Relaxed structures: Zr3Zn3N

In Zr3Zn3N, one Zn atom in 12 (12-fold site) was replaced by Al or Ga. All runs used one cell of 28 atoms, in which the atoms and the lattice relaxed.

Zr3Zn3N (Fd-3m), relaxed in r2SCAN+rVV10:
{"group": "Fd-3m", "origin": 2, "cell": {"a": 12.044}, "sites": [["N", "16d", 0, 0, 0.5], ["Zn", "16c", 0, 0, 0], ["Zn", "32e", 0.0449, 0.0449, 0.2051], ["Zr", "48f", 0.0627, 0.375, 0.875]]}

Zr3Zn3N (Fd-3m), relaxed in HSE12:
{"group": "Fd-3m", "origin": 2, "cell": {"a": 12.11}, "sites": [["N", "16d", 0, 0, 0.5], ["Zn", "16c", 0, 0, 0], ["Zn", "32e", 0.044, 0.044, 0.206], ["Zr", "48f", 0.0606, 0.375, 0.875]]}

Al substituting for Zn (12-fold site) in Zr3Zn3N (Fd-3m), 1 in 12, relaxed in r2SCAN:
{"group": "R3m", "cell": {"a": 8.553, "c": 20.957}, "sites": [["Al", "3a", 0, 0, 0.1707], ["N", "3a", 0, 0, 0.8752], ["N", "9b", 0.0013, 0.5006, 0.3743], ["Zn", "3a", 0, 0, 0.3754], ["Zn", "3a", 0, 0, 0.5799], ["Zn", "9b", 0.1072, 0.2143, 0.4731], ["Zn", "9b", 0.1673, 0.3347, 0.2084], ["Zn", "9b", 0.2149, 0.1075, 0.2774], ["Zr", "9b", 0.085, 0.5425, 0.4785], ["Zr", "9b", 0.0856, 0.5428, 0.7293], ["Zr", "9b", 0.2084, 0.4167, 0.3543], ["Zr", "9b", 0.2088, 0.4176, 0.6043]]}

Al substituting for Zn (12-fold site) in Zr3Zn3N (Fd-3m), 1 in 12, relaxed in PBEsol:
{"group": "R3m", "cell": {"a": 8.486, "c": 20.791}, "sites": [["Al", "3a", 0, 0, 0.1704], ["N", "3a", 0, 0, 0.8752], ["N", "9b", 0.001, 0.5005, 0.3744], ["Zn", "3a", 0, 0, 0.3754], ["Zn", "3a", 0, 0, 0.5803], ["Zn", "9b", 0.1074, 0.2149, 0.473], ["Zn", "9b", 0.1674, 0.3348, 0.2085], ["Zn", "9b", 0.2155, 0.1078, 0.2775], ["Zr", "9b", 0.0852, 0.5426, 0.7292], ["Zr", "9b", 0.0852, 0.5426, 0.4786], ["Zr", "9b", 0.2083, 0.4167, 0.3542], ["Zr", "9b", 0.2086, 0.4172, 0.6042]]}

Al substituting for Zn (12-fold site) in Zr3Zn3N (Fd-3m), 1 in 12, relaxed in r2SCAN+rVV10:
{"group": "R3m", "cell": {"a": 8.527, "c": 20.893}, "sites": [["Al", "3a", 0, 0, 0.1708], ["N", "3a", 0, 0, 0.8752], ["N", "9b", 0.0012, 0.5006, 0.3743], ["Zn", "3a", 0, 0, 0.3754], ["Zn", "3a", 0, 0, 0.5799], ["Zn", "9b", 0.107, 0.214, 0.4731], ["Zn", "9b", 0.1674, 0.3348, 0.2085], ["Zn", "9b", 0.2147, 0.1074, 0.2774], ["Zr", "9b", 0.0847, 0.5423, 0.4786], ["Zr", "9b", 0.0851, 0.5426, 0.7294], ["Zr", "9b", 0.2081, 0.4162, 0.3542], ["Zr", "9b", 0.2086, 0.4171, 0.6041]]}

Al substituting for Zn (12-fold site) in Zr3Zn3N (Fd-3m), 1 in 12, relaxed in HSE06:
{"group": "R3m", "cell": {"a": 8.572, "c": 21.001}, "sites": [["Al", "3a", 0, 0, 0.1693], ["N", "3a", 0, 0, 0.8752], ["N", "9b", 0.0012, 0.5006, 0.3743], ["Zn", "3a", 0, 0, 0.3754], ["Zn", "3a", 0, 0, 0.5806], ["Zn", "9b", 0.1082, 0.2164, 0.4729], ["Zn", "9b", 0.1671, 0.3341, 0.2083], ["Zn", "9b", 0.2167, 0.1083, 0.2775], ["Zr", "9b", 0.0866, 0.5433, 0.4781], ["Zr", "9b", 0.0874, 0.5437, 0.729], ["Zr", "9b", 0.2092, 0.4184, 0.3548], ["Zr", "9b", 0.2098, 0.4196, 0.6049]]}

Al substituting for Zn (12-fold site) in Zr3Zn3N (Fd-3m), 1 in 12, relaxed in HSE12:
{"group": "R3m", "cell": {"a": 8.567, "c": 20.99}, "sites": [["Al", "3a", 0, 0, 0.1693], ["N", "3a", 0, 0, 0.8752], ["N", "9b", 0.0014, 0.5007, 0.3743], ["Zn", "3a", 0, 0, 0.3754], ["Zn", "3a", 0, 0, 0.5805], ["Zn", "9b", 0.1081, 0.2163, 0.4729], ["Zn", "9b", 0.167, 0.334, 0.2083], ["Zn", "9b", 0.2165, 0.1082, 0.2775], ["Zr", "9b", 0.0865, 0.5433, 0.4781], ["Zr", "9b", 0.0874, 0.5437, 0.729], ["Zr", "9b", 0.2091, 0.4183, 0.3548], ["Zr", "9b", 0.2099, 0.4197, 0.6049]]}

Ga substituting for Zn (12-fold site) in Zr3Zn3N (Fd-3m), 1 in 12, relaxed in r2SCAN:
{"group": "R3m", "cell": {"a": 8.55, "c": 20.933}, "sites": [["Ga", "3a", 0, 0, 0.8318], ["N", "3a", 0, 0, 0.1249], ["N", "9b", 0.1669, 0.3338, 0.9586], ["Zn", "3a", 0, 0, 0.4199], ["Zn", "3a", 0, 0, 0.6248], ["Zn", "9b", 0.0011, 0.5005, 0.1248], ["Zn", "9b", 0.1074, 0.2147, 0.7227], ["Zn", "9b", 0.2143, 0.1072, 0.5269], ["Zr", "9b", 0.0839, 0.5419, 0.9789], ["Zr", "9b", 0.0845, 0.5422, 0.7289], ["Zr", "9b", 0.2088, 0.4176, 0.6043], ["Zr", "9b", 0.209, 0.418, 0.8543]]}

Ga substituting for Zn (12-fold site) in Zr3Zn3N (Fd-3m), 1 in 12, relaxed in PBEsol:
{"group": "R3m", "cell": {"a": 8.483, "c": 20.767}, "sites": [["Ga", "3a", 0, 0, 0.8321], ["N", "3a", 0, 0, 0.1249], ["N", "9b", 0.1669, 0.3337, 0.9586], ["Zn", "3a", 0, 0, 0.4197], ["Zn", "3a", 0, 0, 0.6248], ["Zn", "9b", 0.001, 0.5005, 0.1248], ["Zn", "9b", 0.1077, 0.2153, 0.7226], ["Zn", "9b", 0.2149, 0.1074, 0.527], ["Zr", "9b", 0.0838, 0.5419, 0.979], ["Zr", "9b", 0.0841, 0.5421, 0.729], ["Zr", "9b", 0.2087, 0.4174, 0.6043], ["Zr", "9b", 0.209, 0.418, 0.8543]]}

Ga substituting for Zn (12-fold site) in Zr3Zn3N (Fd-3m), 1 in 12, relaxed in r2SCAN+rVV10:
{"group": "R3m", "cell": {"a": 8.523, "c": 20.867}, "sites": [["Ga", "3a", 0, 0, 0.8317], ["N", "3a", 0, 0, 0.1249], ["N", "9b", 0.1669, 0.3338, 0.9586], ["Zn", "3a", 0, 0, 0.42], ["Zn", "3a", 0, 0, 0.6248], ["Zn", "9b", 0.0011, 0.5005, 0.1248], ["Zn", "9b", 0.1072, 0.2145, 0.7227], ["Zn", "9b", 0.214, 0.107, 0.5268], ["Zr", "9b", 0.0834, 0.5417, 0.979], ["Zr", "9b", 0.084, 0.542, 0.7291], ["Zr", "9b", 0.2086, 0.4171, 0.6042], ["Zr", "9b", 0.2088, 0.4176, 0.8542]]}

Ga substituting for Zn (12-fold site) in Zr3Zn3N (Fd-3m), 1 in 12, relaxed in HSE06:
{"group": "R3m", "cell": {"a": 8.57, "c": 20.982}, "sites": [["Ga", "3a", 0, 0, 0.8328], ["N", "3a", 0, 0, 0.1249], ["N", "9b", 0.1669, 0.3337, 0.9586], ["Zn", "3a", 0, 0, 0.4192], ["Zn", "3a", 0, 0, 0.6248], ["Zn", "9b", 0.0005, 0.5003, 0.1249], ["Zn", "9b", 0.1083, 0.2167, 0.7225], ["Zn", "9b", 0.2165, 0.1082, 0.5271], ["Zr", "9b", 0.0856, 0.5428, 0.9784], ["Zr", "9b", 0.0865, 0.5432, 0.7284], ["Zr", "9b", 0.2098, 0.4195, 0.6047], ["Zr", "9b", 0.2098, 0.4197, 0.8547]]}

Ga substituting for Zn (12-fold site) in Zr3Zn3N (Fd-3m), 1 in 12, relaxed in HSE12:
{"group": "R3m", "cell": {"a": 8.565, "c": 20.97}, "sites": [["Ga", "3a", 0, 0, 0.8328], ["N", "3a", 0, 0, 0.1249], ["N", "9b", 0.1669, 0.3338, 0.9586], ["Zn", "3a", 0, 0, 0.4193], ["Zn", "3a", 0, 0, 0.6248], ["Zn", "9b", 0.0004, 0.5002, 0.125], ["Zn", "9b", 0.1082, 0.2165, 0.7225], ["Zn", "9b", 0.2163, 0.1081, 0.5271], ["Zr", "9b", 0.0856, 0.5428, 0.9784], ["Zr", "9b", 0.0865, 0.5433, 0.7284], ["Zr", "9b", 0.2097, 0.4195, 0.6047], ["Zr", "9b", 0.2098, 0.4196, 0.8547]]}
